Relaxed structures: Hf2ZrTaS8

One point defect at a time was put into Hf2ZrTaS8: S vacancy (site 3 of 4); S vacancy (site 4 of 4); Zr-on-Hf antisite (site 1 of 2). The perfect cell has 24 atoms. Its lattice was held, and the atoms relaxed.

Hf2ZrTaS8 (P2/m), relaxed in r2SCAN+D3(BJ):
{"group": "P2/m", "cell": {"a": 6.187, "b": 3.562, "c": 11.756, "beta": 90.18}, "sites": [["Hf", "1a", 0, 0, 0], ["Hf", "1e", 0.5, 0.5, 0], ["S", "2m", 0.3338, 0, 0.1244], ["S", "2m", 0.3439, 0, 0.6234], ["S", "2n", 0.1661, 0.5, 0.8754], ["S", "2n", 0.1788, 0.5, 0.3746], ["Ta", "1h", 0.5, 0.5, 0.5], ["Zr", "1c", 0, 0, 0.5]]}

Hf2ZrTaS8 (P2/m), relaxed in rVV10:
{"group": "P2/m", "cell": {"a": 6.253, "b": 3.602, "c": 11.736, "beta": 90.12}, "sites": [["Hf", "1a", 0, 0, 0], ["Hf", "1e", 0.5, 0.5, 0], ["S", "2m", 0.3336, 0, 0.1263], ["S", "2m", 0.3434, 0, 0.6254], ["S", "2n", 0.1663, 0.5, 0.8735], ["S", "2n", 0.1783, 0.5, 0.3729], ["Ta", "1h", 0.5, 0.5, 0.5], ["Zr", "1c", 0, 0, 0.5]]}

A neutral S vacancy (site 3 of 4) in Hf2ZrTaS8 (P2/m), 24-atom cell, relaxed in r2SCAN+D3(BJ):
23
Lattice="0 -7.1232 0 6.1874 -3.5616 -0.0099 -0.0188 3.5616 11.7558" pbc="T T T"
Hf 0.003 -3.555 0.02
Hf 3.088 -1.781 0.014
Hf 0.003 -0.007 0.02
S 2.069 -7.114 1.445
S 5.145 -5.342 1.445
S 2.069 -3.57 1.445
S 5.157 -8.904 1.467
S 4.049 -7.129 4.42
S 1.1 -5.342 4.394
S 4.049 -3.556 4.42
S 1.105 -1.781 4.406
Ta 3.086 -5.342 5.867
Zr -0.01 -3.561 5.872
Ta 3.083 -1.781 5.893
Zr -0.01 0 5.872
S 5.071 -5.342 7.337
S 2.111 -3.572 7.332
S 5.08 -1.781 7.35
S 2.111 0.01 7.332
S 4.115 -3.576 10.283
S 0.994 -1.781 10.286
S 4.115 0.014 10.283
Hf 3.074 -1.781 11.747

A neutral S vacancy (site 3 of 4) in Hf2ZrTaS8 (P2/m), 24-atom cell, relaxed in rVV10:
23
Lattice="0 -7.204 0 6.2533 -3.602 -0.0063 -0.0121 3.602 11.7364" pbc="T T T"
Hf 6.251 -7.208 0.018
Hf 6.251 -3.598 0.018
Hf 3.134 -1.801 0.019
S 5.211 -9.005 1.482
S 2.087 -7.203 1.46
S 5.208 -5.403 1.463
S 2.087 -3.603 1.46
S 4.097 -7.211 4.393
S 1.11 -5.403 4.367
S 4.097 -3.595 4.393
S 1.116 -1.801 4.382
Ta 3.124 -5.403 5.857
Zr -0.006 -3.601 5.863
Ta 3.117 -1.801 5.894
Zr -0.006 -0.001 5.863
S 5.132 -5.403 7.348
S 2.133 -3.615 7.348
S 2.133 0.013 7.348
S 5.143 -1.801 7.363
S 4.166 -3.616 10.242
S 1.013 -1.801 10.243
S 4.166 0.014 10.242
Hf 3.114 -1.801 11.708

A neutral S vacancy (site 4 of 4) in Hf2ZrTaS8 (P2/m), 24-atom cell, relaxed in r2SCAN+D3(BJ):
23
Lattice="0 -7.1232 0 6.1874 -3.5616 -0.0099 -0.0188 3.5616 11.7558" pbc="T T T"
S 5.153 -8.901 1.439
S 5.153 -5.345 1.439
S 2.048 -3.562 1.449
S 2.048 -7.123 1.452
S 4.218 -3.562 4.085
S 3.955 -7.123 4.636
S 1.153 -5.349 4.561
S 1.153 -1.774 4.561
Zr 5.979 -3.562 5.73
Ta 3.209 -4.923 5.821
Ta 3.209 -2.2 5.821
Zr 6.096 -7.123 5.898
S 5.081 -5.312 7.346
S 5.081 -1.811 7.346
S 2.073 -3.562 7.456
S 4.091 -3.562 10.279
S 1.005 -1.778 10.274
S 4.09 0 10.274
S 1.005 1.778 10.274
Hf 6.158 -3.562 11.728
Hf 3.064 -1.783 11.747
Hf 6.158 0 11.727
Hf 3.064 1.783 11.747

A neutral S vacancy (site 4 of 4) in Hf2ZrTaS8 (P2/m), 24-atom cell, relaxed in rVV10:
23
Lattice="0 -7.204 0 6.2533 -3.602 -0.0063 -0.0121 3.602 11.7364" pbc="T T T"
S 5.208 -9.001 1.46
S 2.069 -7.204 1.472
S 5.208 -5.407 1.46
S 2.067 -3.602 1.469
S 4.249 -3.602 4.061
S 1.164 -5.41 4.534
S 1.164 -1.794 4.534
S 3.993 -7.204 4.632
Zr 6.048 -3.602 5.718
Ta 3.253 -5 5.814
Ta 3.253 -2.204 5.814
Zr 6.178 -7.204 5.907
S 5.14 -5.373 7.363
S 5.14 -1.831 7.363
S 2.105 -3.602 7.463
S 4.142 -3.602 10.242
S 1.024 -1.798 10.233
S 4.14 0 10.237
S 1.024 1.798 10.233
Hf 6.23 -7.204 11.707
Hf 6.231 -3.602 11.708
Hf 3.103 -1.803 11.729
Hf 3.103 1.803 11.729

A neutral Zr-on-Hf antisite (site 1 of 2) in Hf2ZrTaS8 (P2/m), 24-atom cell, relaxed in r2SCAN+D3(BJ):
{"group": "C2/m", "cell": {"a": 12.375, "b": 7.123, "c": 13.267, "beta": 117.62}, "sites": [["Hf", "2b", 0, 0.5, 0], ["Hf", "4e", 0.25, 0.25, 0], ["S", "4i", 0.1046, 0.5, 0.8754], ["S", "4i", 0.1057, 0, 0.8749], ["S", "4i", 0.1397, 0, 0.6234], ["S", "4i", 0.1397, 0.5, 0.6234], ["S", "8j", 0.0979, 0.25, 0.3746], ["S", "8j", 0.1464, 0.252, 0.1253], ["Ta", "4h", 0, 0.25, 0.5], ["Zr", "2a", 0, 0, 0], ["Zr", "4i", 0.25, 0.5, 0.5]]}

A neutral Zr-on-Hf antisite (site 1 of 2) in Hf2ZrTaS8 (P2/m), 24-atom cell, relaxed in rVV10:
{"group": "C2/m", "cell": {"a": 12.507, "b": 7.204, "c": 13.287, "beta": 117.96}, "sites": [["Hf", "2b", 0, 0.5, 0], ["Hf", "4e", 0.25, 0.25, 0], ["S", "4i", 0.1036, 0.5, 0.8736], ["S", "4i", 0.1045, 0, 0.8731], ["S", "4i", 0.141, 0, 0.6254], ["S", "4i", 0.141, 0.5, 0.6254], ["S", "8j", 0.0973, 0.25, 0.3729], ["S", "8j", 0.1473, 0.2517, 0.1271], ["Ta", "4h", 0, 0.25, 0.5], ["Zr", "2a", 0, 0, 0], ["Zr", "4i", 0.25, 0.5, 0.5]]}
